Trigonal Cu2Zn3O5 from first principles

Cu2Zn3O5 was built from Mg2Zn3O5 (R3m; itself made from ZnO by substitution) by replacing Mg by Cu.

Structure relaxed by PBE in the program Quantum ESPRESSO. Relaxed separately: the machine-learned potential SevenNet-0.

Computing times, on virtual CPUs of a shared server
Method | k-points | One run
PBE (Quantum ESPRESSO) | 10×10×10 | 33 min on 16 CPUs
SevenNet-0 | n/a | under 1 s on 1 CPU
One run is the wall time to compute the 10-atom cell from scratch, at fixed geometry with those k-points, plus any analysis of its bands, orbitals and charges, which differs between methods.

The density of states is a broadened average over interpolated bands, and can be 20% or more from the value at the Fermi level itself. PBE often misses the gap of magnetic compounds like this one. The spins were started parallel, and another order may lie lower.

The crystal is trigonal (R3m). Its primitive cell in fractional coordinates:
a, b, c = 3.243, 3.243, 13.43 Å; α, β, γ = 90°, 96.93°, 120°
O 0.6992 0.3496 0.0488
O 0.4994 0.7497 0.2491
O 0.2992 0.1496 0.4488
O 0.099 0.5495 0.6486
O 0.8982 0.9491 0.8472
Cu 0.6017 0.8009 0.4026
Cu 0.2022 0.6011 0.8032
Zn 0.9994 0.9997 0.9991
Zn 0.8008 0.4004 0.2012
Zn 0.4008 0.2004 0.6013

Property | PBE | SevenNet-0
Formation energy (eV/atom) | −0.976 | −1.036
Spin moment per atom (μB) | 0.01 | n/a
Volume per atom (Å³) | 12.11 | 12.12
Bulk modulus (GPa) | n/a | 127
Density of states at E_F (states/eV per atom) | 0.57 | n/a

It has no band gap in PBE, and the states at the Fermi level are mainly Cu d and O p.

At 0 K, SevenNet-0 finds no imaginary vibration in a supercell of 40 atoms.